Trigonal V6SbN2 from first principles

This crystal was modelled from V6PN2 (P312; itself made from V2N by substitution) by replacing P by Sb.

Method
We optimised the atoms and lattice with plane-wave LDA in GPAW, keeping the symmetry. For comparison we relaxed it with the machine-learned potential PET-OMAD-S and PW91 (VASP).

Computing times, on virtual CPUs of a shared server
Method | k-points | One run
LDA (GPAW) | 8×8×8 | 2.9 min on 8 CPUs
PW91 (VASP) | 8×8×8 | not given
r2SCAN (VASP) | 8×8×8 | not given
PET-OMAD-S | n/a | under 1 s on 1 CPU
One run is the wall time to compute the 9-atom cell from scratch, at fixed geometry with those k-points, plus any analysis of its bands, orbitals and charges, which differs between methods.

A machine-learned potential finds that this structure, once disturbed, distorts and gains at least 215 meV per atom. The density of states is a broadened average over interpolated bands, and can be 20% or more from the value at the Fermi level itself.

Structure
The crystal is trigonal (P312). Its primitive cell in extended XYZ format, in Å:
9
Lattice="5.4414 0 0 -2.7207 4.7124 0 0 0 4.4607" pbc="T T T"
N 0 0 0
N 2.721 1.571 2.23
Sb 0 3.142 2.23
V 3.807 0.381 3.39
V 2.233 3.107 1.071
V 4.295 1.225 1.071
V 3.208 3.107 3.39
V 1.147 1.225 3.39
V 1.634 0.381 1.071

Properties
Property | Method and value
Formation energy (eV/atom) | LDA gives −0.439, PET-OMAD-S gives −0.371, PW91 gives −0.285
Volume per atom (Å³) | LDA gives 12.71, PET-OMAD-S gives 13.03, PW91 gives 13.57
Density of states at E_F (states/eV per atom) | LDA gives 0.84, PW91 gives 0.91

It has no band gap in LDA, and the states at the Fermi level are mainly V d.

Stability
At 0 K, PET-OMAD-S finds it unstable against strain.